Hexagonal SrCu3 from first principles

The starting structure is a calculated one from the Alexandria database (agm005542781).

Our DFT code relaxed the cell in r2SCAN, with our DFT code's soft PAW datasets, plane waves to 500 eV, Gaussian smearing of 0.1 eV. That geometry also served for the hybrid HISS (our DFT code). A copy was also relaxed with PBEsol (our DFT code) and the machine-learned potential PET-MAD-S 1.6.

Computing times, on virtual CPUs of a shared AMD EPYC server
Method | k-points | One run
r2SCAN (our DFT code) | 11×11×4 | 62 s on 1 CPU
r2SCAN (VASP) | 11×11×4 | not given
PBEsol (our DFT code) | 11×11×4 | 42 s on 1 CPU
r2SCAN (our DFT code, second run) | 11×11×4 | 40 s on 1 CPU
HSE06 (our DFT code) | 10×10×4 | 39 s on 12 CPUs
HISS (our DFT code) | 10×10×4 | 49 s on 12 CPUs
PET-MAD-S 1.6 | n/a | under 1 s on 1 CPU
One run is the wall time to compute the 8-atom cell from scratch, at fixed geometry with those k-points, plus any analysis of its bands, orbitals and charges, which differs between methods.

HISS tends to make a metal's bands too wide and its moments too large, so a GGA is often nearer to measurement. HISS is a doubly range-separated hybrid on PBE, with exact exchange only at middle range. The density of states is a broadened average over interpolated bands, and can be 20% or more from the value at the Fermi level itself.

The crystal is hexagonal (P63/mmc). Its primitive cell in extended XYZ format, in Å:
8
Lattice="4.1729 0 0 -2.0864 3.6138 0 0 0 10.4664" pbc="T T T"
Cu 0 0 0
Cu 0 0 5.233
Cu 0 2.409 5.597
Cu 2.086 1.205 4.87
Cu 2.086 1.205 0.363
Cu 0 2.409 10.103
Sr 0 2.409 2.617
Sr 2.086 1.205 7.85

Property | r2SCAN | PBEsol | PET-MAD-S 1.6 | HISS
Formation energy (eV/atom) | −0.066 | −0.041 | −0.070 | n/a
Volume per atom (Å³) | 19.73 | 19.22 | 19.67 | n/a
Bulk modulus (GPa) | n/a | 62 | 60 | n/a
Density of states at E_F (states/eV per atom) | 0.38 | 0.41 | n/a | 0.31
Highest phonon at Γ (cm⁻¹) | n/a | 237 | 227 | n/a

It has no band gap in r2SCAN. It has none in HSE06 or HISS either.

At 0 K, PBEsol finds no imaginary vibration at the zone centre.